Relaxed structures: YZn3

Films of YZn3 with (001) faces were cut to different thicknesses. Each has the bulk's composition, and bare surfaces. The in-plane lattice was held at the bulk's, and all atoms relaxed.

YZn3 (Pnma), relaxed in r2SCAN:
{"group": "Pnma", "cell": {"a": 6.634, "b": 4.339, "c": 10.024}, "sites": [["Y", "4c", 0.2201, 0.25, 0.8402], ["Zn", "4c", 0.0371, 0.75, 0.6062], ["Zn", "4c", 0.0846, 0.25, 0.1461], ["Zn", "4c", 0.2238, 0.75, 0.0452]]}

YZn3 (Pnma), relaxed in PBEsol:
{"group": "Pnma", "cell": {"a": 6.567, "b": 4.309, "c": 9.92}, "sites": [["Y", "4c", 0.2227, 0.25, 0.8391], ["Zn", "4c", 0.0384, 0.75, 0.6066], ["Zn", "4c", 0.0809, 0.25, 0.1451], ["Zn", "4c", 0.2226, 0.75, 0.0442]]}

The (001) surface of YZn3 (Pnma), 5.0 Å film, relaxed in r2SCAN:
8
Lattice="6.6337 0 0 0 4.3387 0 0 0 16.1919" pbc="T T F"
Y 1.659 3.254 6.435
Zn 3.672 1.085 7.004
Zn 6.279 1.085 7.005
Zn 4.975 3.254 7.433
Zn 1.659 1.085 8.759
Zn 0.354 3.254 9.186
Zn 2.962 3.254 9.188
Y 4.975 1.085 9.757

The (001) surface of YZn3 (Pnma), 5.0 Å film, relaxed in PBEsol:
8
Lattice="6.5659 0 0 0 4.3093 0 0 0 16.1919" pbc="T T F"
Y 1.642 3.232 6.473
Zn 3.626 1.077 6.994
Zn 6.224 1.077 6.995
Zn 4.924 3.232 7.442
Zn 1.642 1.077 8.75
Zn 0.342 3.232 9.197
Zn 2.94 3.232 9.198
Y 4.924 1.077 9.719

The (001) surface of YZn3 (Pnma), 9.9 Å film, relaxed in r2SCAN:
16
Lattice="6.6337 0 0 0 4.3387 0 0 0 21.1512" pbc="T T F"
Y 1.801 3.254 6.541
Zn 3.878 1.085 6.695
Zn 6.362 1.085 7.243
Zn 4.883 3.254 7.466
Zn 1.869 1.085 8.487
Zn 0.227 3.254 9.197
Zn 2.772 3.254 9.473
Y 4.743 1.085 9.781
Y 1.426 1.085 11.37
Zn 6.089 3.254 11.679
Zn 3.543 3.254 11.954
Zn 5.186 1.085 12.664
Zn 1.566 3.254 13.685
Zn 3.045 1.085 13.908
Zn 0.562 1.085 14.456
Y 5.118 3.254 14.61

The (001) surface of YZn3 (Pnma), 9.9 Å film, relaxed in PBEsol:
16
Lattice="6.5659 0 0 0 4.3093 0 0 0 21.1512" pbc="T T F"
Y 1.759 3.232 6.574
Zn 3.812 1.077 6.723
Zn 6.287 1.077 7.25
Zn 4.823 3.232 7.503
Zn 1.856 1.077 8.5
Zn 0.238 3.232 9.213
Zn 2.774 3.232 9.468
Y 4.717 1.077 9.792
Y 1.434 1.077 11.359
Zn 6.057 3.232 11.684
Zn 3.521 3.232 11.938
Zn 5.139 1.077 12.651
Zn 1.54 3.232 13.648
Zn 3.004 1.077 13.901
Zn 0.529 1.077 14.428
Y 5.042 3.232 14.577

The (001) surface of YZn3 (Pnma), 14.9 Å film, relaxed in r2SCAN:
24
Lattice="6.6337 0 0 0 4.3387 0 0 0 26.1105" pbc="T T F"
Y 1.786 3.254 6.499
Zn 3.837 1.085 6.73
Zn 6.352 1.085 7.139
Zn 4.896 3.254 7.41
Zn 1.821 1.085 8.507
Zn 0.246 3.254 9.136
Zn 2.784 3.254 9.437
Y 4.789 1.085 9.72
Y 1.461 1.085 11.468
Zn 6.086 3.254 11.588
Zn 3.573 3.254 11.928
Zn 5.14 1.085 12.63
Zn 1.493 3.254 13.48
Zn 3.061 1.085 14.183
Zn 0.548 1.085 14.523
Y 5.173 3.254 14.643
Y 1.844 3.254 16.391
Zn 3.85 1.085 16.673
Zn 6.387 1.085 16.975
Zn 4.812 3.254 17.603
Zn 1.738 1.085 18.701
Zn 0.282 3.254 18.971
Zn 2.797 3.254 19.38
Y 4.848 1.085 19.612

The (001) surface of YZn3 (Pnma), 14.9 Å film, relaxed in PBEsol:
24
Lattice="6.5659 0 0 0 4.3093 0 0 0 26.1105" pbc="T T F"
Y 1.744 3.232 6.568
Zn 3.768 1.077 6.794
Zn 6.273 1.077 7.166
Zn 4.838 3.232 7.48
Zn 1.794 1.077 8.552
Zn 0.259 3.232 9.19
Zn 2.788 3.232 9.459
Y 4.763 1.077 9.751
Y 1.469 1.077 11.484
Zn 6.049 3.232 11.617
Zn 3.547 3.232 11.927
Zn 5.082 1.077 12.636
Zn 1.484 3.232 13.474
Zn 3.019 1.077 14.183
Zn 0.517 1.077 14.493
Y 5.097 3.232 14.626
Y 1.803 3.232 16.36
Zn 3.778 1.077 16.652
Zn 6.307 1.077 16.92
Zn 4.772 3.232 17.559
Zn 1.728 1.077 18.631
Zn 0.293 3.232 18.945
Zn 2.798 3.232 19.317
Y 4.822 1.077 19.542
